Relaxed structures: Hf3ZrN4

One point defect at a time was put into Hf3ZrN4: Hf vacancy (site 1 of 2); C interstitial. The perfect cell has 32 atoms. Its lattice was held, and the atoms relaxed.

A neutral Hf vacancy (site 1 of 2) in Hf3ZrN4 (Pmmm), 32-atom cell, relaxed in r2SCAN (VASP):
{"group": "Fmm2", "cell": {"a": 9.064, "b": 12.795, "c": 12.836}, "sites": [["Hf", "4a", 0, 0, 0.1308], ["Hf", "4a", 0, 0, 0.6225], ["Hf", "4a", 0, 0, 0.873], ["Hf", "8c", 0, 0.2454, 0.3738], ["Hf", "8c", 0, 0.2496, 0.6259], ["Hf", "16e", 0.2453, 0.1228, 0.4978], ["N", "8b", 0.25, 0.25, 0.1205], ["N", "8b", 0.25, 0.25, 0.3793], ["N", "8c", 0, 0.125, 0.0002], ["N", "8c", 0, 0.1253, 0.7503], ["N", "8c", 0, 0.1284, 0.2458], ["N", "8c", 0, 0.1292, 0.5039], ["N", "8d", 0.2411, 0, 0.8801], ["N", "8d", 0.2495, 0, 0.121], ["Zr", "16e", 0.2469, 0.1233, 0.2517]]}

A neutral Hf vacancy (site 1 of 2) in Hf3ZrN4 (Pmmm), 32-atom cell, relaxed in PBEsol (VASP):
{"group": "Fmm2", "cell": {"a": 9.018, "b": 12.732, "c": 12.756}, "sites": [["Hf", "4a", 0, 0, 0.13], ["Hf", "4a", 0, 0, 0.6222], ["Hf", "4a", 0, 0, 0.8736], ["Hf", "8c", 0, 0.2459, 0.3742], ["Hf", "8c", 0, 0.2498, 0.6257], ["Hf", "16e", 0.2457, 0.123, 0.498], ["N", "8b", 0.25, 0.25, 0.1214], ["N", "8b", 0.25, 0.25, 0.3784], ["N", "8c", 0, 0.125, 0.0001], ["N", "8c", 0, 0.1252, 0.7502], ["N", "8c", 0, 0.128, 0.2466], ["N", "8c", 0, 0.1285, 0.5034], ["N", "8d", 0.2425, 0, 0.8789], ["N", "8d", 0.2497, 0, 0.1218], ["Zr", "16e", 0.2469, 0.1233, 0.2517]]}

A neutral C interstitial in Hf3ZrN4 (Pmmm), 32-atom cell, relaxed in r2SCAN (VASP):
33
Lattice="-6.3976 4.5322 0 6.3976 4.5322 0 0 -4.5322 -6.4179" pbc="T T T"
Hf -1.611 -2.29 -6.383
N -4.798 -0.016 -6.374
N -1.613 -0.017 -6.389
N 4.812 -0.017 -6.389
Hf -1.587 2.243 -6.383
Hf 1.599 -2.288 -6.335
C 1.599 -0.046 -6.346
Hf 1.599 2.33 -6.296
N 0.03 -2.302 -4.786
Hf -3.158 0.006 -4.781
N -3.229 2.23 -4.786
N -0.007 2.263 -4.835
N 3.205 2.263 -4.835
Hf -0.041 4.538 -4.781
Hf 0.028 -0.061 -4.738
Hf 3.171 -0.061 -4.738
N 1.599 4.413 -3.395
N 1.599 -0.094 -3.16
N -1.589 -0.044 -3.173
Zr -1.585 2.227 -3.216
Zr 1.599 2.234 -3.177
Zr 4.784 2.227 -3.216
N -1.61 4.488 -3.173
Zr -4.798 2.148 -3.039
Hf 0.027 0.025 -1.602
Hf -0.119 4.419 -1.589
Hf 3.318 4.419 -1.589
Hf -3.226 4.557 -1.602
N -0.007 2.239 -1.518
N 3.206 2.239 -1.518
N -3.04 2.399 -1.539
N -0.159 6.932 -1.539
N 1.599 5.312 -1.136

A neutral C interstitial in Hf3ZrN4 (Pmmm), 32-atom cell, relaxed in PBEsol (VASP):
33
Lattice="-6.3661 4.5088 0 6.3661 4.5088 0 0 -4.5088 -6.3779" pbc="T T T"
Hf -1.6 -2.28 -6.341
Hf 1.592 -2.277 -6.302
N -4.775 -0.006 -6.33
N -1.605 -0.021 -6.346
C 1.592 -0.029 -6.332
N 4.788 -0.021 -6.346
Hf -1.583 2.229 -6.341
Hf 1.592 2.332 -6.252
Hf -3.146 0 -4.755
N -0.007 2.246 -4.788
N 3.19 2.246 -4.788
Hf -0.037 4.509 -4.755
N 0.031 -2.288 -4.746
Hf 0.024 -0.056 -4.717
Hf 3.159 -0.056 -4.717
N -3.214 2.22 -4.746
N 1.592 4.39 -3.353
N -1.57 -0.042 -3.159
Zr -1.579 2.217 -3.192
Zr 1.592 2.225 -3.153
Zr 4.762 2.217 -3.192
N -1.613 4.467 -3.159
N 1.592 -0.087 -3.141
Zr -4.775 2.137 -3.019
Hf 0.024 0.018 -1.58
Hf -0.128 4.399 -1.586
Hf 3.311 4.399 -1.586
Hf -3.207 4.527 -1.58
N -0.008 2.224 -1.521
N 3.191 2.224 -1.521
N -3.03 2.372 -1.535
N -0.153 6.88 -1.535
N 1.592 5.3 -1.142
